Relaxed structures: Sr2ZrTiO6

The amount of N in Sr2ZrTiO6 was varied, by putting it in place of one O atom (6-fold site) in cells of 40 and 10 atoms. In each cell the atoms and the lattice relaxed.

Sr2ZrTiO6 (I4/m), relaxed in LDA+U (SIESTA):
{"group": "I4/m", "cell": {"a": 5.568, "c": 8.04}, "sites": [["O", "4e", 0, 0, 0.2434], ["O", "8h", 0.1942, 0.2914, 0], ["Sr", "4d", 0, 0.5, 0.25], ["Ti", "2a", 0, 0, 0], ["Zr", "2b", 0, 0, 0.5]]}

N substituting for O (6-fold site) in Sr2ZrTiO6 (I4/m), 4.17% N, spin-polarized, relaxed in r2SCAN (VASP):
{"group": "I4", "cell": {"a": 7.995, "c": 16.3}, "sites": [["N", "2a", 0, 0, 0.6202], ["O", "2a", 0, 0, 0.1215], ["O", "2a", 0, 0, 0.3763], ["O", "2a", 0, 0, 0.8803], ["O", "4b", 0, 0.5, 0.1285], ["O", "4b", 0, 0.5, 0.3715], ["O", "8c", 0.0421, 0.7421, 0.2494], ["O", "8c", 0.0425, 0.7423, 0.7508], ["O", "8c", 0.0426, 0.2427, 0.0005], ["O", "8c", 0.0431, 0.243, 0.4989], ["Sr", "8c", 0.2481, 0.7496, 0.3751], ["Sr", "8c", 0.2482, 0.7517, 0.1252], ["Ti", "2a", 0, 0, 0.0002], ["Ti", "2a", 0, 0, 0.4996], ["Ti", "4b", 0, 0.5, 0.25], ["Zr", "2a", 0, 0, 0.2502], ["Zr", "2a", 0, 0, 0.752], ["Zr", "4b", 0, 0.5, 0.0001]]}

N substituting for O (6-fold site) in Sr2ZrTiO6 (I4/m), 4.17% N, spin-polarized, relaxed in PBEsol (Quantum ESPRESSO):
{"group": "I4", "cell": {"a": 7.94, "c": 16.229}, "sites": [["N", "2a", 0, 0, 0.6204], ["O", "2a", 0, 0, 0.1214], ["O", "2a", 0, 0, 0.3761], ["O", "2a", 0, 0, 0.8803], ["O", "4b", 0, 0.5, 0.1284], ["O", "4b", 0, 0.5, 0.3715], ["O", "8c", 0.0464, 0.7419, 0.2493], ["O", "8c", 0.0468, 0.7422, 0.7508], ["O", "8c", 0.0469, 0.2427, 0.0004], ["O", "8c", 0.0472, 0.243, 0.499], ["Sr", "8c", 0.2477, 0.7494, 0.3752], ["Sr", "8c", 0.2485, 0.7514, 0.1251], ["Ti", "2a", 0, 0, 0.0002], ["Ti", "2a", 0, 0, 0.5005], ["Ti", "4b", 0, 0.5, 0.2499], ["Zr", "2a", 0, 0, 0.2501], ["Zr", "2a", 0, 0, 0.7517], ["Zr", "4b", 0, 0.5, 0.0001]]}

N substituting for O (6-fold site) in Sr2ZrTiO6 (I4/m), 4.17% N, spin-polarized, relaxed in LDA+U (SIESTA):
{"group": "I4", "cell": {"a": 7.88, "c": 16.143}, "sites": [["N", "2a", 0, 0, 0.6208], ["O", "2a", 0, 0, 0.1217], ["O", "2a", 0, 0, 0.3763], ["O", "2a", 0, 0, 0.88], ["O", "4b", 0, 0.5, 0.1284], ["O", "4b", 0, 0.5, 0.3718], ["O", "8c", 0.0486, 0.7424, 0.2496], ["O", "8c", 0.049, 0.2431, 0.0005], ["O", "8c", 0.0491, 0.7425, 0.7509], ["O", "8c", 0.0497, 0.2434, 0.4992], ["Sr", "8c", 0.2483, 0.7492, 0.375], ["Sr", "8c", 0.2486, 0.7513, 0.125], ["Ti", "2a", 0, 0, 0.0002], ["Ti", "2a", 0, 0, 0.4997], ["Ti", "4b", 0, 0.5, 0.2496], ["Zr", "2a", 0, 0, 0.2499], ["Zr", "2a", 0, 0, 0.7514], ["Zr", "4b", 0, 0.5, 0.4999]]}

N substituting for O (6-fold site) in Sr2ZrTiO6 (I4/m), 16.7% N, spin-polarized, relaxed in r2SCAN (VASP):
10
Lattice="-5.6577 0 0 0 5.6577 0 2.8289 -2.8289 -4.1319" pbc="T T T"
O 1.214 -1.699 -4.124
O -1.699 -1.214 -4.124
O 1.699 1.214 -4.124
O -1.214 1.699 -4.124
Ti -2.829 2.829 -4.128
Sr -2.829 0 -2.081
O -2.829 2.829 -2.112
Sr 0 2.829 -2.081
N 0 0 -1.988
Zr -2.829 2.829 -0.04

N substituting for O (6-fold site) in Sr2ZrTiO6 (I4/m), 16.7% N, spin-polarized, relaxed in PBEsol (Quantum ESPRESSO):
10
Lattice="-5.6192 0 0 0 5.6192 0 2.8096 -2.8096 -4.1079" pbc="T T T"
O 1.184 -1.709 -4.1
O -1.709 -1.184 -4.1
O 1.709 1.184 -4.1
O -1.184 1.709 -4.1
Sr -2.81 0 -2.067
O -2.81 2.81 -2.099
Sr 0 2.81 -2.067
N 0 0 -1.977
Ti 0 0 -0.002
Zr -2.81 2.81 -0.035

N substituting for O (6-fold site) in Sr2ZrTiO6 (I4/m), 16.7% N, spin-polarized, relaxed in LDA+U (SIESTA):
10
Lattice="-5.5792 0 0 0 5.5792 0 2.7896 -2.7896 -4.0821" pbc="T T T"
O 1.16 -1.708 -4.078
O -1.708 -1.16 -4.078
O 1.708 1.16 -4.078
O -1.16 1.708 -4.078
Ti -2.79 2.79 -4.073
O -2.79 2.79 -2.091
Sr -2.79 0 -2.049
N 0 0 -1.973
Sr 0 2.79 -2.049
Zr -2.79 2.79 -0.027
